Tetragonal Mg3Hg3Zn2O8 from first principles

This crystal was derived from Mg3Cd3Zn2O8 (P4mm; itself made from Mg3ZnO4 by substitution) by replacing Cd by Hg.

Our DFT code relaxed the cell in r2SCAN, with our DFT code's soft PAW datasets, plane waves to 500 eV, Gaussian smearing of 0.1 eV. A copy was also relaxed with the hybrid HSE06 (our DFT code), PBEsol (our DFT code) and the machine-learned potential MACE-MPA-0.

Computing times, on virtual CPUs of a shared AMD EPYC server
Method | k-points | One run
r2SCAN (our DFT code) | 9×9×2 | 2.2 min on 1 CPU
r2SCAN (VASP) | 9×9×2 | not given
PBEsol (our DFT code) | 9×9×2 | 57 s on 1 CPU
r2SCAN (our DFT code, second run) | 9×9×2 | 62 s on 1 CPU
mTASK (VASP) | 9×9×2 | not given
HSE06 (our DFT code) | 9×9×2 | 2.8 min on 6 CPUs
MACE-MPA-0 | n/a | under 1 s on 1 CPU
One run is the wall time to compute the 16-atom cell from scratch, at fixed geometry with those k-points, plus any analysis of its bands, orbitals and charges, which differs between methods.

A machine-learned potential finds that this structure, once disturbed, distorts and gains at least 52 meV per atom. HSE06 tends to make a metal's bands too wide and its moments too large, so a GGA is often nearer to measurement. The density of states is a broadened average over interpolated bands, and can be 20% or more from the value at the Fermi level itself.

The crystal is tetragonal (P4mm). Its primitive cell in POSCAR format:
Mg3Hg3Zn2O8
1.0
3.1546 0 0
0 3.1546 0
0 0 18.8899
O Mg Zn Hg
8 3 2 3
Direct
0 0 0.145
0.5 0.5 0.9995
0 0 0.3703
0.5 0.5 0.2637
0 0 0.5957
0.5 0.5 0.4784
0 0 0.8912
0.5 0.5 0.7756
0.5 0.5 0.3704
0 0 0.2602
0.5 0.5 0.887
0 0 0.9958
0 0 0.4778
0.5 0.5 0.1306
0 0 0.752
0.5 0.5 0.6068

Property | r2SCAN | HSE06 | PBEsol | MACE-MPA-0
Formation energy (eV/atom) | −1.456 | −1.299 | −1.347 | −1.411
Volume per atom (Å³) | 11.75 | 11.78 | 11.67 | 12.42
Density of states within 0.4 eV of E_F (states/eV per atom) | 0.06 | 0.04 | 0.08 | n/a
Highest phonon at Γ (cm⁻¹) | n/a | n/a | 556 | 533

It has no band gap in r2SCAN, and the states at the Fermi level are mainly O p and Hg d. It has none in HSE06 either.

At 0 K, PBEsol finds a vibration that is very soft or unstable.